Relaxed structures: Ca8Zn6CdIn

In Ca8Zn6CdIn, every In atom was replaced by Al, Ga or Sn. Each began in the structure of Ca8Zn6CdIn, and the atoms and the lattice relaxed within its symmetry.

Ca8Zn6AlCd (Cmmm), relaxed in PBEsol (GPAW) (doubtful: the k-mesh, or the interpolation on it, may be too coarse):
{"group": "Cmmm", "cell": {"a": 7.311, "b": 14.636, "c": 7.25}, "sites": [["Al", "2d", 0, 0, 0.5], ["Ca", "16r", 0.2488, 0.1275, 0.2512], ["Cd", "2b", 0, 0.5, 0], ["Zn", "2a", 0, 0, 0], ["Zn", "2c", 0, 0.5, 0.5], ["Zn", "4i", 0, 0.2506, 0], ["Zn", "4j", 0, 0.2486, 0.5]]}

Ca8Zn6CdGa (Cmmm), relaxed in PBEsol (GPAW) (doubtful: the k-mesh, or the interpolation on it, may be too coarse):
{"group": "Cmmm", "cell": {"a": 7.297, "b": 14.549, "c": 7.25}, "sites": [["Ca", "16r", 0.246, 0.1265, 0.2529], ["Cd", "2b", 0, 0.5, 0], ["Ga", "2d", 0, 0, 0.5], ["Zn", "2a", 0, 0, 0], ["Zn", "2c", 0, 0.5, 0.5], ["Zn", "4i", 0, 0.2518, 0], ["Zn", "4j", 0, 0.2517, 0.5]]}

Ca8Zn6CdSn (Cmmm), relaxed in PBEsol (GPAW) (doubtful: the k-mesh, or the interpolation on it, may be too coarse):
{"group": "Cmmm", "cell": {"a": 7.269, "b": 14.652, "c": 7.377}, "sites": [["Ca", "16r", 0.25, 0.128, 0.249], ["Cd", "2b", 0, 0.5, 0], ["Sn", "2d", 0, 0, 0.5], ["Zn", "2a", 0, 0, 0], ["Zn", "2c", 0, 0.5, 0.5], ["Zn", "4i", 0, 0.2505, 0], ["Zn", "4j", 0, 0.2515, 0.5]]}
